Ga6Sb5Bi (P-4m2)

Ga6Sb5Bi was derived from In6Sb5Bi (P-4m2; itself made from InSb by substitution) by replacing In by Ga.

We optimised the atoms and lattice with plane-wave PBE in our DFT code, keeping the symmetry. For comparison we relaxed it with the machine-learned potential PET-OMAD-S and r2SCAN (our DFT code).

Computing times, on virtual CPUs of a shared Intel Xeon (Granite Rapids) server
Method | k-points | One run
PBE (our DFT code) | 7×7×2 | 4.1 min on 1 CPU
r2SCAN (our DFT code) | 7×7×2 | 2.3 min on 1 CPU
PET-OMAD-S | n/a | under 1 s on 1 CPU
One run is the wall time to compute the 12-atom cell from scratch, at fixed geometry with those k-points, plus any analysis of its bands, orbitals and charges, which differs between methods.

Property | PBE | PET-OMAD-S | r2SCAN
Formation energy (eV/atom) | −0.131 | −0.092 | −0.194
Volume per atom (Å³) | 30.56 | 29.00 | 29.34
Bulk modulus (GPa) | 43 | 47 | n/a
Shear modulus (GPa) | 27 | 24 | n/a
Highest TO phonon at Γ (cm⁻¹) | 213 | 217 | n/a

It has no band gap in PBE. Local-orbital optB88-vdW in the program CP2K has no result, as its relaxation didn't settle in 14 steps.

At 0 K, PBE finds no imaginary vibration at the zone centre.

The crystal is tetragonal (P-4m2). Its primitive cell in fractional coordinates:
a, b, c = 4.424, 4.424, 18.735 Å; α, β, γ = 90°, 90°, 90°
Ga 0.5 0 0.9122
Ga 0 0.5 0.0878
Ga 0.5 0 0.2529
Ga 0 0.5 0.4176
Ga 0.5 0 0.5824
Ga 0 0.5 0.7471
Sb 0.5 0.5 0.1703
Sb 0 0 0.3353
Sb 0.5 0.5 0.5
Sb 0 0 0.6647
Sb 0.5 0.5 0.8297
Bi 0 0 0